Relaxed structures: Ca2Ag4ZnAl3

In Ca2Ag4ZnAl3, one Ag atom in 16 (site 3 of 3) was replaced by Li, Au or Pb. All runs used one cell of 40 atoms, in which the atoms and the lattice relaxed.

Ca2Ag4ZnAl3 (P-4m2), relaxed in r2SCAN:
{"group": "P-4m2", "cell": {"a": 4.339, "c": 10.954}, "sites": [["Ag", "1a", 0, 0, 0], ["Ag", "1b", 0.5, 0.5, 0], ["Ag", "2g", 0, 0.5, 0.6358], ["Al", "1d", 0, 0, 0.5], ["Al", "2g", 0, 0.5, 0.868], ["Ca", "2g", 0, 0.5, 0.2514], ["Zn", "1c", 0.5, 0.5, 0.5]]}

Ca2Ag4ZnAl3 (P-4m2), relaxed in PBEsol:
{"group": "P-4m2", "cell": {"a": 4.253, "c": 11.1}, "sites": [["Ag", "1a", 0, 0, 0], ["Ag", "1b", 0.5, 0.5, 0], ["Ag", "2g", 0, 0.5, 0.6381], ["Al", "1d", 0, 0, 0.5], ["Al", "2g", 0, 0.5, 0.8657], ["Ca", "2g", 0, 0.5, 0.2527], ["Zn", "1c", 0.5, 0.5, 0.5]]}

Ca2Ag4ZnAl3 (P-4m2), relaxed in HSE06:
{"group": "P-4m2", "cell": {"a": 4.383, "c": 10.992}, "sites": [["Ag", "1a", 0, 0, 0], ["Ag", "1b", 0.5, 0.5, 0], ["Ag", "2g", 0, 0.5, 0.6375], ["Al", "1d", 0, 0, 0.5], ["Al", "2g", 0, 0.5, 0.8702], ["Ca", "2g", 0, 0.5, 0.2491], ["Zn", "1c", 0.5, 0.5, 0.5]]}

Li substituting for Ag (site 3 of 3) in Ca2Ag4ZnAl3 (P-4m2), 1 in 16, relaxed in r2SCAN (doubtful: the cells may differ in a second way, such as a distortion that only some of them made, so their differences needn't come from the stated change):
40
Lattice="0 8.9178 0 -8.913 0 0 4.4565 4.4589 10.4127" pbc="T T T"
Al -6.676 4.471 1.323
Al -2.237 4.471 1.323
Al -6.676 8.906 1.323
Al -2.237 8.906 1.323
Ca 0 2.229 2.465
Ca -4.457 6.688 2.528
Ca -4.457 2.229 2.717
Ca 0 6.688 2.729
Ag -6.696 4.432 3.859
Ag -2.217 4.432 3.859
Ag -6.696 8.945 3.859
Ag -2.217 8.945 3.859
Al 0 4.233 5.239
Al -4.457 4.635 5.186
Zn -6.5 6.688 5.177
Zn -2.413 6.688 5.177
Al -4.457 8.741 5.186
Al 0 9.144 5.239
Zn -1.933 11.147 5.292
Zn 1.933 11.147 5.292
Ag 0 6.688 6.23
Ag -4.457 11.147 6.207
Ag -4.456 6.688 6.81
Li 0 11.147 6.988
Ca -2.259 4.492 7.791
Ca 2.259 4.492 7.791
Ca -2.259 8.885 7.791
Ca 2.259 8.885 7.791
Al 0 6.688 8.791
Al -4.457 11.147 8.769
Al -4.457 6.688 9.31
Al 0 11.147 9.55
Ag 0 4.636 10.394
Ag -2.116 6.688 10.395
Ag 2.116 6.688 10.395
Ag 0 8.741 10.394
Ag -4.457 9.033 10.385
Ag -2.415 11.147 10.392
Ag 2.415 11.147 10.392
Ag -4.457 13.261 10.385

Li substituting for Ag (site 3 of 3) in Ca2Ag4ZnAl3 (P-4m2), 1 in 16, relaxed in PBEsol:
40
Lattice="0 8.6797 0 -8.3428 0 0 4.1714 4.3398 11.0965" pbc="T T T"
Ag -6.251 2.17 0.049
Ag -2.091 2.17 0.049
Ag -6.292 6.51 0.068
Ag -2.051 6.51 0.068
Al -6.256 4.337 1.482
Al -2.087 4.337 1.482
Al -6.256 8.682 1.482
Al -2.087 8.682 1.482
Ca -4.171 2.17 2.825
Ca 0 2.17 2.794
Ca -4.171 6.51 2.793
Ca 0 6.51 2.829
Ag -6.254 4.329 4.012
Ag -2.089 4.329 4.012
Ag -6.254 8.691 4.012
Ag -2.089 8.691 4.012
Zn -2.001 2.17 5.54
Zn 2.001 2.17 5.54
Zn -6.242 6.51 5.492
Zn -2.101 6.51 5.492
Al 0 4.323 5.569
Al -4.171 4.359 5.58
Al -4.171 8.66 5.58
Al 0 8.696 5.569
Ag -4.171 10.85 7.029
Ag -4.171 6.51 7.093
Ag 0 6.51 7.055
Li 0 10.85 7.103
Ca -2.095 4.352 8.302
Ca 2.095 4.352 8.302
Ca -2.095 8.667 8.302
Ca 2.095 8.667 8.302
Al -4.171 6.51 9.622
Al 0 6.51 9.587
Al -4.171 10.85 9.566
Al 0 10.85 9.684
Ag -4.171 4.331 11.036
Ag 0 4.362 11.048
Ag -4.171 8.688 11.036
Ag 0 8.658 11.048

Li substituting for Ag (site 3 of 3) in Ca2Ag4ZnAl3 (P-4m2), 1 in 16, relaxed in HSE06 (doubtful: the cells may differ in a second way, such as a distortion that only some of them made, so their differences needn't come from the stated change):
40
Lattice="0 9.0849 0 -9.08 0 0 4.54 4.5425 10.2572" pbc="T T T"
Al -6.795 4.567 1.268
Al -2.285 4.567 1.268
Al -6.795 9.061 1.268
Al -2.285 9.061 1.268
Ca 0 2.271 2.424
Ca -4.54 6.814 2.496
Ca -4.54 2.271 2.652
Ca 0 6.814 2.664
Ag -6.819 4.517 3.821
Ag -2.261 4.517 3.821
Ag -6.819 9.11 3.821
Ag -2.261 9.11 3.821
Al -4.54 4.754 5.125
Zn -6.587 6.814 5.108
Zn -2.493 6.814 5.108
Al -4.54 8.874 5.125
Al 0 4.302 5.177
Al 0 9.325 5.177
Zn -1.938 11.356 5.209
Zn 1.938 11.356 5.209
Ag -4.54 11.356 6.016
Ag 0 6.814 6.064
Ag -4.54 6.814 6.795
Li 0 11.356 6.949
Ca -2.298 4.581 7.682
Ca 2.298 4.581 7.682
Ca -2.298 9.047 7.682
Ca 2.298 9.047 7.682
Al 0 6.814 8.635
Al -4.54 11.356 8.588
Al -4.54 6.814 9.295
Al 0 11.356 9.493
Ag 0 4.729 10.217
Ag -2.122 6.814 10.247
Ag 2.122 6.814 10.247
Ag 0 8.899 10.217
Ag -4.54 9.237 10.228
Ag -2.472 11.356 10.198
Ag 2.472 11.356 10.198
Ag -4.54 13.476 10.228

Au substituting for Ag (site 3 of 3) in Ca2Ag4ZnAl3 (P-4m2), 1 in 16, relaxed in r2SCAN:
40
Lattice="0 8.6379 0 -8.6788 0 0 4.3394 4.3189 10.968" pbc="T T T"
Ag 0 4.328 0.008
Ag 0 8.629 0.008
Al -6.511 4.317 1.455
Al -2.168 4.317 1.455
Al -6.511 8.639 1.455
Al -2.168 8.639 1.455
Ca -4.339 2.159 2.774
Ca 0 2.159 2.75
Ca -4.339 6.478 2.754
Ca 0 6.478 2.784
Ag -6.511 4.322 3.998
Ag -2.168 4.322 3.998
Ag -6.511 8.635 3.998
Ag -2.168 8.635 3.998
Al -4.339 4.328 5.484
Al 0 4.272 5.5
Zn -6.489 6.478 5.494
Zn -2.189 6.478 5.494
Al -4.339 8.629 5.484
Al 0 8.684 5.5
Zn -2.164 10.797 5.49
Zn 2.164 10.797 5.49
Ag 0 6.478 6.94
Ag -4.339 6.478 6.999
Ag -4.339 10.797 6.964
Au 0 10.797 6.998
Ca -2.162 4.31 8.196
Ca 2.162 4.31 8.196
Ca -2.162 8.647 8.196
Ca 2.162 8.647 8.196
Al -4.339 6.478 9.533
Al 0 6.478 9.491
Al -4.339 10.797 9.507
Al 0 10.797 9.488
Ag 0 4.317 10.966
Ag -2.156 6.478 10.96
Ag 2.156 6.478 10.96
Ag 0 8.64 10.966
Ag -2.164 10.797 10.956
Ag 2.164 10.797 10.956

Au substituting for Ag (site 3 of 3) in Ca2Ag4ZnAl3 (P-4m2), 1 in 16, relaxed in PBEsol:
40
Lattice="0 8.3813 0 -8.6296 0 0 4.3148 4.1906 11.0818" pbc="T T T"
Ag -4.315 4.195 0.033
Ag 0 4.193 0.042
Ag -4.315 8.377 0.033
Ag 0 8.379 0.042
Al -6.473 4.19 1.488
Al -2.157 4.19 1.488
Al -6.473 8.382 1.488
Al -2.157 8.382 1.488
Ca -4.315 2.095 2.803
Ca 0 2.095 2.793
Ca -4.315 6.286 2.796
Ca 0 6.286 2.813
Ag -6.474 4.192 4.017
Ag -2.155 4.192 4.017
Ag -6.474 8.38 4.017
Ag -2.155 8.38 4.017
Al -4.315 4.192 5.516
Al 0 4.16 5.531
Al -4.315 8.379 5.516
Al 0 8.412 5.531
Zn -2.164 6.286 5.577
Zn 2.164 6.286 5.577
Zn -2.161 10.477 5.576
Zn 2.161 10.477 5.576
Ag -4.315 6.286 7.078
Ag 0 6.286 7.054
Ag -4.315 10.477 7.069
Au 0 10.477 7.081
Ca -2.15 4.183 8.265
Ca 2.15 4.183 8.265
Ca -2.15 8.389 8.265
Ca 2.15 8.389 8.265
Al -4.315 6.286 9.603
Al 0 6.286 9.589
Al -4.315 10.477 9.598
Al 0 10.477 9.575
Ag -2.152 6.286 11.042
Ag 2.152 6.286 11.042
Ag -2.152 10.477 11.037
Ag 2.152 10.477 11.037

Au substituting for Ag (site 3 of 3) in Ca2Ag4ZnAl3 (P-4m2), 1 in 16, relaxed in HSE06:
40
Lattice="0 8.7404 0 -8.7853 0 0 4.3927 4.3702 10.9707" pbc="T T T"
Ag 0 4.388 0.012
Ag 0 8.723 0.012
Al -6.592 4.367 1.431
Al -2.194 4.367 1.431
Al -6.592 8.743 1.431
Al -2.194 8.743 1.431
Ca 0 2.185 2.721
Ca -4.393 6.555 2.72
Ca -4.393 2.185 2.756
Ca 0 6.555 2.766
Ag -6.589 4.374 3.987
Ag -2.196 4.374 3.987
Ag -6.589 8.737 3.987
Ag -2.196 8.737 3.987
Al 0 4.311 5.503
Al -4.393 4.388 5.488
Zn -6.555 6.555 5.498
Zn -2.23 6.555 5.498
Al -4.393 8.723 5.488
Al 0 8.8 5.503
Zn -2.18 10.925 5.498
Zn 2.18 10.925 5.498
Ag 0 6.555 6.935
Ag -4.393 6.555 7.035
Ag -4.393 10.925 6.968
Au 0 10.925 7.011
Ca -2.187 4.361 8.224
Ca 2.187 4.361 8.224
Ca -2.187 8.75 8.224
Ca 2.187 8.75 8.224
Al 0 6.555 9.501
Al -4.393 10.925 9.526
Al 0 10.925 9.506
Al -4.393 6.555 9.58
Ag 0 4.369 10.966
Ag -2.171 6.555 10.96
Ag 2.171 6.555 10.96
Ag 0 8.741 10.966
Ag -2.189 10.925 10.956
Ag 2.189 10.925 10.956

Pb substituting for Ag (site 3 of 3) in Ca2Ag4ZnAl3 (P-4m2), 1 in 16, relaxed in r2SCAN:
40
Lattice="0 8.7923 0 -8.7845 0 0 4.3922 4.3961 10.8494" pbc="T T T"
Ag 0 0.069 0.001
Ag -6.65 2.198 0
Ag -2.134 2.198 0
Ag 0 4.327 0.001
Ag -4.392 4.425 0.022
Ag -6.555 6.594 0.029
Ag -2.229 6.594 0.029
Ag -4.392 8.764 0.022
Al -6.598 4.383 1.408
Al -2.187 4.383 1.408
Al -6.598 8.806 1.408
Al -2.187 8.806 1.408
Ca -4.392 2.198 2.633
Ca 0 6.594 2.59
Ca 0 2.198 2.816
Ca -4.392 6.594 2.76
Ag -6.566 4.426 3.956
Ag -2.219 4.426 3.956
Ag -6.566 8.763 3.956
Ag -2.219 8.763 3.956
Zn -6.305 2.198 5.311
Zn -2.479 2.198 5.311
Al 0 4.673 5.327
Al 0 8.515 5.327
Al -4.392 4.311 5.444
Al -4.392 8.877 5.444
Zn -2.108 6.594 5.451
Zn 2.108 6.594 5.451
Pb 0 10.99 6.696
Ag -4.392 6.594 6.758
Ag 0 6.594 7.073
Ag -4.392 10.99 7.076
Ca -2.216 4.41 8.151
Ca 2.216 4.41 8.151
Ca -2.216 8.778 8.151
Ca 2.216 8.778 8.151
Al -4.392 6.594 9.327
Al 0 10.99 9.478
Al 0 6.594 9.571
Al -4.392 10.99 9.582

Pb substituting for Ag (site 3 of 3) in Ca2Ag4ZnAl3 (P-4m2), 1 in 16, relaxed in PBEsol:
40
Lattice="0 8.6898 0 -8.632 0 0 4.316 4.3449 10.8986" pbc="T T T"
Ag -6.51 2.172 0.016
Ag -2.122 2.172 0.016
Ag -4.316 4.348 0.015
Ag -6.472 6.517 0.031
Ag -2.16 6.517 0.031
Ag -4.316 8.687 0.015
Al -6.482 4.335 1.432
Al -2.15 4.335 1.432
Al -6.482 8.7 1.432
Al -2.15 8.7 1.432
Ca 0 6.517 2.638
Ca -4.316 2.172 2.687
Ca -4.316 6.517 2.749
Ca 0 2.172 2.818
Ag -6.448 4.378 3.957
Ag -2.184 4.378 3.957
Ag -6.448 8.657 3.957
Ag -2.184 8.657 3.957
Zn -6.248 2.172 5.321
Zn -2.384 2.172 5.321
Al 0 4.591 5.348
Al 0 8.444 5.348
Al -4.316 4.308 5.472
Zn -2.115 6.517 5.469
Zn 2.115 6.517 5.469
Al -4.316 8.727 5.472
Pb 0 10.862 6.793
Ag -4.316 6.517 6.881
Ag -4.316 10.862 7.047
Ag 0 6.517 7.065
Ca -2.18 4.365 8.185
Ca 2.18 4.365 8.185
Ca -2.18 8.67 8.185
Ca 2.18 8.67 8.185
Al -4.316 6.517 9.419
Al -4.316 10.862 9.543
Al 0 6.517 9.551
Al 0 10.862 9.553
Ag -4.316 4.382 10.895
Ag -4.316 8.653 10.895

Pb substituting for Ag (site 3 of 3) in Ca2Ag4ZnAl3 (P-4m2), 1 in 16, relaxed in HSE06:
40
Lattice="0 8.8827 0 -8.901 0 0 4.4505 4.4414 10.8388" pbc="T T T"
Ag 0 0.095 0.002
Ag 0 4.346 0.002
Ag -4.451 4.494 0.02
Ag -6.617 6.662 0.023
Ag -2.284 6.662 0.023
Ag -4.451 8.83 0.02
Al -6.686 4.426 1.387
Al -2.215 4.426 1.387
Al -6.686 8.898 1.387
Al -2.215 8.898 1.387
Ca -4.451 2.221 2.597
Ca 0 6.662 2.566
Ca 0 2.221 2.806
Ca -4.451 6.662 2.76
Ag -6.652 4.471 3.947
Ag -2.249 4.471 3.947
Ag -6.652 8.853 3.947
Ag -2.249 8.853 3.947
Zn -6.369 2.221 5.322
Zn -2.532 2.221 5.322
Al 0 4.733 5.323
Al 0 8.591 5.323
Al -4.451 4.329 5.443
Al -4.451 8.995 5.443
Zn -2.112 6.662 5.457
Zn 2.112 6.662 5.457
Ag -4.451 6.662 6.706
Pb 0 11.103 6.653
Ag 0 6.662 7.112
Ag -4.45 11.103 7.129
Ca -2.241 4.449 8.153
Ca 2.241 4.449 8.153
Ca -2.241 8.875 8.153
Ca 2.241 8.875 8.153
Al -4.451 6.662 9.288
Al 0 11.103 9.434
Al 0 6.662 9.622
Al -4.451 11.103 9.646
Ag -2.307 6.662 10.829
Ag 2.307 6.662 10.829
